HfVSe3Te (Cm)

The starting structure is that of HfSe2 (P-3m1), with 1/2 of the Hf replaced by V and 1/4 of the Se replaced by Te in one ordered arrangement.

Method
rVV10: plane-wave DFT (our DFT code), gave the structure
HSE06+D3(BJ): hybrid DFT (our DFT code), at the rVV10 geometry
r2SCAN+D3(BJ): meta-GGA DFT (VASP), at the rVV10 geometry

Computing times, on virtual CPUs of a shared AMD EPYC server
Method | k-points | One run
rVV10 (our DFT code) | 10×6×10 | 2.7 min on 2 CPUs
r2SCAN+D3(BJ) (VASP) | 10×6×10 | not given
MS-PBEl (VASP) | 10×6×10 | not given
HISS (our DFT code) | 6×4×6 | 2.7 min on 6 CPUs
HSE06+D3(BJ) (our DFT code) | 10×6×10 | 4.1 min on 16 CPUs
One run is the wall time to compute the 6-atom cell from scratch, at fixed geometry with those k-points, plus any analysis of its bands, orbitals and charges, which differs between methods.

HSE06+D3(BJ) tends to make a metal's bands too wide and its moments too large, so a GGA is often nearer to measurement. The density of states is a broadened average over interpolated bands, and can be 20% or more from the value at the Fermi level itself. Bulk HfVSe3Te was computed with parallel spins. At its relaxed geometry under rVV10, the lower of two antiparallel starts ends within 15 meV per magnetic atom, so the true order is left open. The geometry comes from the rVV10 functional, which tends to make lattice constants too large, by up to about 3%. The k-mesh alone can make changes of about 3% in the density of states, so its trend here is hardly resolved.

Structure
The crystal is monoclinic (Cm). Its primitive cell in fractional coordinates:
a, b, c = 3.654, 6.408, 7.345 Å; α, β, γ = 113.94°, 104.4°, 90°
V 0.9969 0.0002 0.9939
Se 0.8713 0.2048 0.7426
Se 0.3817 0.7352 0.7634
Se 0.6166 0.2659 0.2333
Te 0.1414 0.8111 0.2828
Hf 0.492 0.4828 0.984

Properties
Property | Method and value
Formation energy (eV/atom) | rVV10 gives −0.792
Spin moment per atom (μB) | rVV10 gives 0.21, HSE06+D3(BJ) gives 0.25, r2SCAN+D3(BJ) gives 0.22
Volume per atom (Å³) | rVV10 gives 25.21
Density of states at E_F (states/eV per atom) | rVV10 gives 0.54, HSE06+D3(BJ) gives 0.30, r2SCAN+D3(BJ) gives 0.39

It has no band gap in rVV10. It has none in HSE06+D3(BJ) either.